NbAl7 (P2/m)

NbAl7 was modelled from TiAl7 (P2/m; itself made from Al by substitution) by replacing Ti by Nb.

The geometry is from r2SCAN (500 eV cutoff) under symmetry constraints. Values from PBEsol and the machine-learned potential PET-OMAD-S follow a separate relaxation.

Computing times, on virtual CPUs of a shared AMD EPYC server
Method | k-points | One run
r2SCAN | 8×13×4 | 52 s on 1 CPU
PBEsol | 8×13×4 | 27 s on 1 CPU
PET-OMAD-S | n/a | under 1 s on 1 CPU
PBEsol+DMFT (w2dynamics) | 12×8×4 | not given
One run is the wall time to compute the 8-atom cell from scratch, at fixed geometry with those k-points, plus any analysis of its bands, orbitals and charges, which differs between methods. DMFT's k-points and times are for primitive cells, which can have fewer atoms, and one run covers its bands and all the iterations of its loop.

The resistivity is only the part that phonons cause in a perfect, ordered crystal, by the Boltzmann equation with harmonic phonons and no thermal expansion. In tests, half of 74 compounds measured 1.1 to 2 times r2SCAN's value, or 1.2 to 2.1 times PBEsol's, in part from their defects. A quarter measured more, carbides often several times as much, and a few about a third less than was computed. The mean over directions is the inverse of the mean conductivity, and is near a polycrystal's value.

{"space_group": "P2/m (No. 10)", "abc_angstrom": [4.921, 2.884, 9.224], "angles": [90, 98.74, 90], "sites": [["Al", "2m", 0.2457, 0, 0.2462], ["Al", "1d", 0.5, 0, 0], ["Al", "2n", 0.7466, 0.5, 0.2497], ["Al", "1b", 0, 0.5, 0], ["Al", "1h", 0.5, 0.5, 0.5], ["Nb", "1c", 0, 0, 0.5]]}

Property | r2SCAN | PBEsol | PET-OMAD-S
Formation energy (eV/atom) | −0.111 | −0.103 | −0.114
Volume per atom (Å³) | 16.17 | 16.22 | 16.15
Resistivity from phonons at 300 K (mean over directions), in μΩ cm | 16.1 | 17.7 | n/a
Bulk modulus (GPa) | n/a | 103 | 99

It has no band gap in r2SCAN, and the states at the Fermi level are mainly Al p and Nb d. Dynamical mean-field theory (PBEsol+DMFT in w2dynamics; U = 3 eV and J = 0.48 eV on Nb d) describes the paramagnet at 600 K. Such results depend on U and J. The paramagnet is a Fermi liquid. It has a mass enhancement of 1.0 and no large unscreened d moment.

At 0 K, r2SCAN finds no imaginary vibration in a supercell of 240 atoms.